Computed properties of Ni3Co2 (C2/c)

This crystal was built from Mn3Co2 (C2/c) by replacing Mn by Ni.

How was it computed?
The geometry is from r2SCAN (our DFT code, 500 eV cutoff) under symmetry constraints. Single-point runs followed with the hybrid HSE06 (our DFT code). Values from PBEsol (our DFT code) follow a separate relaxation.

Computing times, on virtual CPUs of a shared AMD EPYC server
Method | k-points | One run
r2SCAN (our DFT code) | 8×8×5 | 2.2 min on 2 CPUs
r2SCAN (GPAW) | 8×8×5 | not given
PBEsol (our DFT code) | 8×8×5 | 2.1 min on 1 CPU
r2SCAN (our DFT code, second run) | 8×8×5 | 77 s on 2 CPUs
HSE06 (our DFT code) | 8×8×5 | 2.4 min on 16 CPUs
HSEsol (our DFT code) | 8×8×5 | 2.7 min on 16 CPUs
One run is the wall time to compute the 10-atom cell from scratch, at fixed geometry with those k-points, plus any analysis of its bands, orbitals and charges, which differs between methods.

r2SCAN tends to overstate a metal's moments. HSE06 tends to make a metal's bands too wide and its moments too large, so a GGA is often nearer to measurement. The density of states is a broadened average over interpolated bands, and can be 20% or more from the value at the Fermi level itself. Bulk Ni3Co2 was computed with parallel spins. At its relaxed geometry under PBEsol, one antiparallel start ends about 125 meV per magnetic atom higher, and no other order was tried.

Where are the atoms?
data_Ni3Co2
_symmetry_space_group_name_H-M 'C2/c'
_symmetry_Int_Tables_number 15
_cell_length_a 8.376
_cell_length_b 4.305
_cell_length_c 6.344
_cell_angle_alpha 90
_cell_angle_beta 112.15
_cell_angle_gamma 90
loop_
_atom_site_label
_atom_site_fract_x
_atom_site_fract_y
_atom_site_fract_z
Ni1 0 0.1623 0.25
Ni2 0.3008 0.3337 0.3505
Co1 0.3999 0.1638 0.0483

What does the calculation predict?
Property | r2SCAN | HSE06 | PBEsol
Formation energy (eV/atom) | −0.001 | n/a | 0.005
Spin moment per atom (μB) | 1.19 | 1.26 | 1.05
Volume per atom (Å³) | 10.59 | n/a | 10.40
Bulk modulus (GPa) | n/a | n/a | 237
Density of states at E_F (states/eV per atom) | 0.90 | 0.27 | 1.12
Shear modulus (GPa) | n/a | n/a | 106

It has no band gap in r2SCAN, and the states at the Fermi level are mainly Ni d and Co d. It has none in HSE06 or HSEsol either.

What is known of its stability?
At 0 K, PBEsol finds no imaginary vibration at the zone centre.